Orthorhombic LaPdZn2Al from first principles

The starting structure is a calculated one from the Alexandria database (agm005004621).

We optimised the atoms and lattice with plane-wave r2SCAN in our DFT code, keeping the symmetry. For comparison we relaxed it with PBEsol (our DFT code).

Computing times, on virtual CPUs of a shared AMD EPYC server
Method | k-points | One run
r2SCAN (our DFT code) | 10×10×10 | 90 s on 1 CPU
r2SCAN (VASP) | 10×10×10 | not given
PBEsol (our DFT code) | 10×10×10 | 57 s on 1 CPU
r2SCAN+D3(BJ) (our DFT code) | 10×10×10 | 40 s on 1 CPU
OFR2 (VASP) | 10×10×10 | not given
HSE06 (our DFT code) | 8×8×8 | 62 s on 6 CPUs
HSE12s (our DFT code) | 8×8×8 | 51 s on 6 CPUs
One run is the wall time to compute the 5-atom cell from scratch, at fixed geometry with those k-points, plus any analysis of its bands, orbitals and charges, which differs between methods.

The plasma energy is the unscreened one, from the bands' slopes on the Fermi surface, which was sampled on a fine grid of its own, and not on the k-mesh. It is not the plasmon's energy, which is shifted by transitions between bands. Among metals that have been measured, Drude fits to optical data mostly come within 10% of such values for simple and noble metals. They are up to about 40% lower for transition metals and their compounds, and lower still for strongly correlated ones. The mean over directions is a root mean square. The product ρλ of resistivity and mean free path follows from the Fermi surface alone, which was sampled on a fine grid of its own, and not on the k-mesh. It assumes one mean free path λ for all electrons, and gives neither ρ nor λ by itself. The smaller it is, the less resistivity a thin film's or wire's surfaces add. As a guide to real films it is rough: among metals that have been measured, fits to resistivity against thickness match it for some, and are larger for most, at times tenfold. The mean over directions is a harmonic one.

The crystal is orthorhombic (Imm2). Its primitive cell in fractional coordinates:
a, b, c = 4.169, 4.321, 6.24 Å; α, β, γ = 110.26°, 109.51°, 90°
Al 0.2486 0.7486 0.4973
Zn 0.3856 0.3856 0.7712
Zn 0.7508 0.2508 0.5017
Pd 0.6204 0.6204 0.2409
La 0.9987 0.9987 0.9974

At 0 K, the machine-learned potential PET-OMat-S finds no imaginary vibration in a supercell of 40 atoms.

Property | r2SCAN | PBEsol
Formation energy (eV/atom) | −0.584 | −0.535
Volume per atom (Å³) | 19.71 | 19.18
Drude plasma energy (mean over directions), in eV | 5.08 | 5.16
Resistivity times mean free path, ρλ (mean over directions), in 10⁻¹⁶ Ω m² | 10.8 | 10.2

It has no band gap in r2SCAN. It has none in HSE06 or HSE12s either.